Relaxed structures: Ba3OS2

A uniaxial stress strained Ba3OS2 along [1-100]. Positive strain is tensile. Indices refer to the conventional cell of the ordered crystal (P-3m1). The atoms and the rest of the lattice relaxed, so that the only stress is the imposed one.

Ba3OS2 (P-3m1), relaxed in LDA (VASP):
{"group": "P-3m1", "cell": {"a": 4.214, "c": 10.436}, "sites": [["Ba", "1a", 0, 0, 0], ["Ba", "2d", "1/3", "2/3", 0.3639], ["O", "1b", 0, 0, 0.5], ["S", "2d", "1/3", "2/3", 0.818]]}

Ba3OS2 (P-3m1), relaxed in mBEEF (VASP):
{"group": "P-3m1", "cell": {"a": 4.33, "c": 10.723}, "sites": [["Ba", "1a", 0, 0, 0], ["Ba", "2d", "1/3", "2/3", 0.3606], ["O", "1b", 0, 0, 0.5], ["S", "2d", "1/3", "2/3", 0.8196]]}

Ba3OS2 (P-3m1), relaxed in LAK (VASP):
{"group": "P-3m1", "cell": {"a": 4.356, "c": 10.77}, "sites": [["Ba", "1a", 0, 0, 0], ["Ba", "2d", "1/3", "2/3", 0.3612], ["O", "1b", 0, 0, 0.5], ["S", "2d", "1/3", "2/3", 0.8192]]}

Ba3OS2 (P-3m1), +0.8% uniaxial strain along [1-100], relaxed in HSE06 (our DFT code):
{"group": "C2/m", "cell": {"a": 7.511, "b": 4.284, "c": 10.649, "beta": 90.05}, "sites": [["Ba", "2a", 0, 0, 0], ["Ba", "4i", 0.1626, 0.5, 0.6386], ["O", "2c", 0, 0, 0.5], ["S", "4i", 0.1682, 0.5, 0.1808]]}

Ba3OS2 (P-3m1), +0.8% uniaxial strain along [1-100], relaxed in PBEsol (our DFT code):
{"group": "C2/m", "cell": {"a": 7.427, "b": 4.239, "c": 10.525, "beta": 90.05}, "sites": [["Ba", "2a", 0, 0, 0], ["Ba", "4i", 0.1635, 0.5, 0.3623], ["O", "2c", 0, 0, 0.5], ["S", "4i", 0.1678, 0.5, 0.8188]]}

Ba3OS2 (P-3m1), +0.8% uniaxial strain along [1-100], relaxed in r2SCAN (our DFT code):
{"group": "C2/m", "cell": {"a": 7.534, "b": 4.3, "c": 10.649, "beta": 90.02}, "sites": [["Ba", "2a", 0, 0, 0], ["Ba", "4i", 0.1634, 0.5, 0.3624], ["O", "2c", 0, 0, 0.5], ["S", "4i", 0.1679, 0.5, 0.8187]]}

Ba3OS2 (P-3m1), +0.8% uniaxial strain along [1-100], relaxed in LDA (VASP):
{"group": "C2/m", "cell": {"a": 7.357, "b": 4.2, "c": 10.411, "beta": 90.09}, "sites": [["Ba", "2a", 0, 0, 0], ["Ba", "4i", 0.1639, 0.5, 0.364], ["O", "2c", 0, 0, 0.5], ["S", "4i", 0.1677, 0.5, 0.818]]}

Ba3OS2 (P-3m1), +0.8% uniaxial strain along [1-100], relaxed in mBEEF (VASP):
{"group": "C2/m", "cell": {"a": 7.56, "b": 4.31, "c": 10.71, "beta": 90.11}, "sites": [["Ba", "2a", 0, 0, 0], ["Ba", "4i", 0.1619, 0.5, 0.6395], ["O", "2c", 0, 0, 0.5], ["S", "4i", 0.1683, 0.5, 0.1804]]}

Ba3OS2 (P-3m1), +0.8% uniaxial strain along [1-100], relaxed in LAK (VASP):
{"group": "C2/m", "cell": {"a": 7.605, "b": 4.341, "c": 10.751, "beta": 90.01}, "sites": [["Ba", "2a", 0, 0, 0], ["Ba", "4i", 0.1633, 0.5, 0.6388], ["O", "2c", 0, 0, 0.5], ["S", "4i", 0.1678, 0.5, 0.1808]]}

Ba3OS2 (P-3m1), +1.6% uniaxial strain along [1-100], relaxed in HSE06 (our DFT code):
{"group": "C2/m", "cell": {"a": 7.57, "b": 4.266, "c": 10.635, "beta": 90.13}, "sites": [["Ba", "2a", 0, 0, 0], ["Ba", "4i", 0.1584, 0.5, 0.6387], ["O", "2c", 0, 0, 0.5], ["S", "4i", 0.1697, 0.5, 0.1807]]}

Ba3OS2 (P-3m1), +1.6% uniaxial strain along [1-100], relaxed in PBEsol (our DFT code):
{"group": "C2/m", "cell": {"a": 7.486, "b": 4.224, "c": 10.506, "beta": 90.05}, "sites": [["Ba", "2a", 0, 0, 0], ["Ba", "4i", 0.1601, 0.5, 0.3622], ["O", "2c", 0, 0, 0.5], ["S", "4i", 0.169, 0.5, 0.8188]]}

Ba3OS2 (P-3m1), +1.6% uniaxial strain along [1-100], relaxed in r2SCAN (our DFT code):
{"group": "C2/m", "cell": {"a": 7.594, "b": 4.284, "c": 10.631, "beta": 90.0}, "sites": [["Ba", "2a", 0, 0, 0], ["Ba", "4i", 0.16, 0.5, 0.3623], ["O", "2c", 0, 0, 0.5], ["S", "4i", 0.1691, 0.5, 0.8187]]}

Ba3OS2 (P-3m1), +1.6% uniaxial strain along [1-100], relaxed in LDA (VASP):
{"group": "C2/m", "cell": {"a": 7.415, "b": 4.186, "c": 10.389, "beta": 90.15}, "sites": [["Ba", "2a", 0, 0, 0], ["Ba", "4i", 0.1611, 0.5, 0.364], ["O", "2c", 0, 0, 0.5], ["S", "4i", 0.1687, 0.5, 0.818]]}

Ba3OS2 (P-3m1), +1.6% uniaxial strain along [1-100], relaxed in mBEEF (VASP):
{"group": "C2/m", "cell": {"a": 7.62, "b": 4.291, "c": 10.7, "beta": 90.24}, "sites": [["Ba", "2a", 0, 0, 0], ["Ba", "4i", 0.1568, 0.5, 0.6396], ["O", "2c", 0, 0, 0.5], ["S", "4i", 0.17, 0.5, 0.1804]]}

Ba3OS2 (P-3m1), +1.6% uniaxial strain along [1-100], relaxed in LAK (VASP):
{"group": "C2/m", "cell": {"a": 7.666, "b": 4.327, "c": 10.732, "beta": 90.04}, "sites": [["Ba", "2a", 0, 0, 0], ["Ba", "4i", 0.16, 0.5, 0.6389], ["O", "2c", 0, 0, 0.5], ["S", "4i", 0.1691, 0.5, 0.1807]]}

Ba3OS2 (P-3m1), +2.4% uniaxial strain along [1-100], relaxed in HSE06 (our DFT code):
{"group": "C2/m", "cell": {"a": 7.63, "b": 4.25, "c": 10.622, "beta": 90.22}, "sites": [["Ba", "2a", 0, 0, 0], ["Ba", "4i", 0.1544, 0.5, 0.6389], ["O", "2c", 0, 0, 0.5], ["S", "4i", 0.1711, 0.5, 0.1807]]}

Ba3OS2 (P-3m1), +2.4% uniaxial strain along [1-100], relaxed in PBEsol (our DFT code):
{"group": "C2/m", "cell": {"a": 7.545, "b": 4.209, "c": 10.488, "beta": 90.03}, "sites": [["Ba", "2a", 0, 0, 0], ["Ba", "4i", 0.1567, 0.5, 0.3621], ["O", "2c", 0, 0, 0.5], ["S", "4i", 0.1703, 0.5, 0.8189]]}

Ba3OS2 (P-3m1), +2.4% uniaxial strain along [1-100], relaxed in r2SCAN (our DFT code):
{"group": "C2/m", "cell": {"a": 7.653, "b": 4.27, "c": 10.614, "beta": 90.04}, "sites": [["Ba", "2a", 0, 0, 0], ["Ba", "4i", 0.1567, 0.5, 0.6378], ["O", "2c", 0, 0, 0.5], ["S", "4i", 0.1703, 0.5, 0.1813]]}

Ba3OS2 (P-3m1), +2.4% uniaxial strain along [1-100], relaxed in LDA (VASP):
{"group": "C2/m", "cell": {"a": 7.474, "b": 4.173, "c": 10.367, "beta": 90.19}, "sites": [["Ba", "2a", 0, 0, 0], ["Ba", "4i", 0.1582, 0.5, 0.364], ["O", "2c", 0, 0, 0.5], ["S", "4i", 0.1697, 0.5, 0.818]]}

Ba3OS2 (P-3m1), +2.4% uniaxial strain along [1-100], relaxed in mBEEF (VASP):
{"group": "C2/m", "cell": {"a": 7.68, "b": 4.274, "c": 10.69, "beta": 90.37}, "sites": [["Ba", "2a", 0, 0, 0], ["Ba", "4i", 0.1525, 0.5, 0.6398], ["O", "2c", 0, 0, 0.5], ["S", "4i", 0.1715, 0.5, 0.1803]]}

Ba3OS2 (P-3m1), +2.4% uniaxial strain along [1-100], relaxed in LAK (VASP):
{"group": "C2/m", "cell": {"a": 7.726, "b": 4.312, "c": 10.715, "beta": 90.09}, "sites": [["Ba", "2a", 0, 0, 0], ["Ba", "4i", 0.1564, 0.5, 0.639], ["O", "2c", 0, 0, 0.5], ["S", "4i", 0.1704, 0.5, 0.1807]]}

Ba3OS2 (P-3m1), +2.4% uniaxial strain along [1-100], other dimensions held, relaxed in HSE06 (our DFT code):
{"group": "C2/m", "cell": {"a": 7.63, "b": 4.302, "c": 10.665, "beta": 90.0}, "sites": [["Ba", "2a", 0, 0, 0], ["Ba", "4i", 0.1582, 0.5, 0.6392], ["O", "2c", 0, 0, 0.5], ["S", "4i", 0.1697, 0.5, 0.1805]]}

Ba3OS2 (P-3m1), +2.4% uniaxial strain along [1-100], other dimensions held, relaxed in PBEsol (our DFT code):
{"group": "C2/m", "cell": {"a": 7.545, "b": 4.254, "c": 10.547, "beta": 90.0}, "sites": [["Ba", "2a", 0, 0, 0], ["Ba", "4i", 0.1591, 0.5, 0.6384], ["O", "2c", 0, 0, 0.5], ["S", "4i", 0.1694, 0.5, 0.1809]]}

Ba3OS2 (P-3m1), +2.4% uniaxial strain along [1-100], other dimensions held, relaxed in r2SCAN (our DFT code):
{"group": "C2/m", "cell": {"a": 7.653, "b": 4.315, "c": 10.669, "beta": 90.0}, "sites": [["Ba", "2a", 0, 0, 0], ["Ba", "4i", 0.1592, 0.5, 0.6382], ["O", "2c", 0, 0, 0.5], ["S", "4i", 0.1694, 0.5, 0.1811]]}

Ba3OS2 (P-3m1), +2.4% uniaxial strain along [1-100], other dimensions held, relaxed in LDA (VASP):
{"group": "C2/m", "cell": {"a": 7.474, "b": 4.214, "c": 10.435, "beta": 90.0}, "sites": [["Ba", "2a", 0, 0, 0], ["Ba", "4i", 0.1598, 0.5, 0.6366], ["O", "2c", 0, 0, 0.5], ["S", "4i", 0.1691, 0.5, 0.1817]]}

Ba3OS2 (P-3m1), +2.4% uniaxial strain along [1-100], other dimensions held, relaxed in mBEEF (VASP):
{"group": "C2/m", "cell": {"a": 7.68, "b": 4.33, "c": 10.723, "beta": 90.0}, "sites": [["Ba", "2a", 0, 0, 0], ["Ba", "4i", 0.1573, 0.5, 0.64], ["O", "2c", 0, 0, 0.5], ["S", "4i", 0.1699, 0.5, 0.1802]]}

Ba3OS2 (P-3m1), +2.4% uniaxial strain along [1-100], other dimensions held, relaxed in LAK (VASP):
{"group": "C2/m", "cell": {"a": 7.726, "b": 4.356, "c": 10.77, "beta": 90.0}, "sites": [["Ba", "2a", 0, 0, 0], ["Ba", "4i", 0.1592, 0.5, 0.6394], ["O", "2c", 0, 0, 0.5], ["S", "4i", 0.1693, 0.5, 0.1805]]}
